BaScGeH (P-6m2)

This crystal was modelled from BaAlGeH (P3m1) by replacing Al by Sc.

Method
PBEsol: plane-wave DFT (Quantum ESPRESSO), gave the structure
B3LYP: hybrid DFT (PySCF), at the PBEsol geometry
PET-MAD-S 1.6: machine-learned potential, relaxed for itself
r2SCAN: meta-GGA DFT (GPAW), relaxed for itself

Computing times, on virtual CPUs of a shared server
Method | k-points | One run
PBEsol (Quantum ESPRESSO) | 7×7×5 | 2.6 min on 1 CPU
r2SCAN (GPAW) | 7×7×5 | not given
B3LYP (PySCF) | 4×4×3 | not given
PET-MAD-S 1.6 | n/a | under 1 s on 1 CPU
One run is the wall time to compute the 4-atom cell from scratch, at fixed geometry with those k-points, plus any analysis of its bands, orbitals and charges, which differs between methods.

The B3LYP k-mesh misses a band edge, which was reached by a step of 0.21 eV along the PBEsol bands.

Properties
Property | PBEsol | B3LYP | PET-MAD-S 1.6 | r2SCAN
Band gap (eV) | 0.00 | 0.50 | n/a | 0.14
Formation energy (eV/atom) | −0.604 | n/a | −0.705 | −0.671
Volume per atom (Å³) | 21.95 | n/a | 22.93 | 23.01
Bulk modulus (GPa) | 50 | n/a | 49 | n/a
Shear modulus (GPa) | 28 | n/a | 31 | n/a
Debye temperature from elasticity (K) | 285 | n/a | 302 | n/a
Highest TO phonon at Γ (cm⁻¹) | 747 | n/a | 829 | 795

It has no band gap in PBEsol.

Stability
At 0 K, PBEsol finds no imaginary vibration at the zone centre, though r2SCAN finds it unstable, with imaginary vibration at the zone centre (down to 203i cm⁻¹).

Structure
{"space_group": "P-6m2 (No. 187)", "abc_angstrom": [4.687, 4.687, 4.615], "angles": [90, 90, 120], "sites": [["H", "1a", 0, 0, 0], ["Sc", "1b", 0, 0, 0.5], ["Ge", "1f", 0.6667, 0.3333, 0.5], ["Ba", "1c", 0.3333, 0.6667, 0]]}

Ba has 3 H at 2.71 Å; Sc has 3 Ge at 2.71 and 2 H at 2.31 Å.